Cubic LaPdSi from first principles

The starting structure is a calculated one from the Alexandria database (agm002187970).

How was it computed?
Structure relaxed by r2SCAN in our DFT code. Relaxed separately: PBEsol (our DFT code), the machine-learned potential MACE-MPA-0 and the hybrid HSE06 (our DFT code).

Computing times, on virtual CPUs of a shared AMD EPYC server
Method | k-points | One run
r2SCAN (our DFT code) | 5×5×5 | 43 s on 1 CPU
r2SCAN (VASP) | 5×5×5 | not given
PBEsol (our DFT code) | 5×5×5 | 35 s on 1 CPU
SCAN+rVV10 (VASP) | 5×5×5 | not given
r2SCAN+SOC (our DFT code) | 5×5×5 | 51 s on 2 CPUs
HSE06 (our DFT code) | 5×5×5 | 58 s on 6 CPUs
MACE-MPA-0 | n/a | under 1 s on 1 CPU
One run is the wall time to compute the 12-atom cell from scratch, at fixed geometry with those k-points, plus any analysis of its bands, orbitals and charges, which differs between methods.

HSE06 tends to make a metal's bands too wide and its moments too large, so a GGA is often nearer to measurement. The density of states is a broadened average over interpolated bands, and can be 20% or more from the value at the Fermi level itself. The k-mesh alone can make changes of about 3% in the density of states, so its trend here is hardly resolved.

Where are the atoms?
The crystal is cubic (P213). Its primitive cell in POSCAR format:
LaPdSi
1.0
6.4691 0 0
0 6.4691 0
0 0 6.4691
Si Pd La
4 4 4
Direct
0.8239 0.8239 0.8239
0.6761 0.1761 0.3239
0.3239 0.6761 0.1761
0.1761 0.3239 0.6761
0.4149 0.4149 0.4149
0.0851 0.5851 0.9149
0.9149 0.0851 0.5851
0.5851 0.9149 0.0851
0.1054 0.1054 0.1054
0.3946 0.8946 0.6054
0.6054 0.3946 0.8946
0.8946 0.6054 0.3946

What does the calculation predict?
Property | Method and value
Formation energy (eV/atom) | r2SCAN gives −0.980, PBEsol gives −0.923, MACE-MPA-0 gives −0.914, HSE06 gives −1.059
Bulk modulus (GPa) | PBEsol gives 99, MACE-MPA-0 gives 90, HSE06 gives 95
Density of states within 0.4 eV of E_F (states/eV per atom) | r2SCAN gives 0.51, PBEsol gives 0.56, HSE06 gives 0.42
Shear modulus (GPa) | PBEsol gives 22, MACE-MPA-0 gives 18, HSE06 gives 28

What is known of its stability?
At 0 K, PBEsol finds no imaginary vibration at the zone centre.